Computed properties of Tl4SSe (C2/m)

The starting structure is a calculated one from the Alexandria database (agm005747698).

How was it computed?
We optimised the atoms and lattice with plane-wave r2SCAN in VASP, keeping the symmetry. For comparison we relaxed it with PBEsol (VASP) and the machine-learned potential PET-OMat-S.

Computing times, on virtual CPUs of a shared Intel Xeon server
Method | k-points | One run
r2SCAN (VASP) | 9×9×9 | 4.9 min on 6 CPUs
PBEsol (VASP) | 9×9×9 | 2.8 min on 4 CPUs
HSE06 (VASP) | 8×8×8 | 68 min on 16 CPUs
PET-OMat-S | n/a | under 1 s on 1 CPU
One run is the wall time to compute the 6-atom cell from scratch, at fixed geometry with those k-points, plus any analysis of its bands, orbitals and charges, which differs between methods. HSE06 (VASP) takes its exact exchange from every second k-point along each axis.

The formation energy's elemental references include the S8 molecule. The density of states is a broadened average over interpolated bands, and can be 20% or more from the value at the Fermi level itself.

What does the calculation predict?
Property | r2SCAN | PBEsol | PET-OMat-S
Formation energy (eV/atom) | −0.431 | −0.298 | −0.378
Volume per atom (Å³) | 32.57 | 30.02 | 34.72
Bulk modulus (GPa) | n/a | n/a | 10
Density of states at E_F (states/eV per atom) | 0.04 | 0.09 | n/a

It has no band gap in r2SCAN. It has none in HSE06 either.

What is known of its stability?
At 0 K, PET-OMat-S finds no imaginary vibration in a supercell of 12 atoms.

Where are the atoms?
The crystal is monoclinic (C2/m). Its primitive cell in POSCAR format:
Tl4SSe
1.0
0 -4.323 0
-7.1016 2.1615 -0.0439
-3.1219 2.1615 -6.3845
S Se Tl
1 1 4
Direct
0.5 0.5 0.5
0 0 0
0.8639 0.2068 0.5209
0.1361 0.7932 0.4791
0.6373 0.3144 0.9602
0.3627 0.6856 0.0398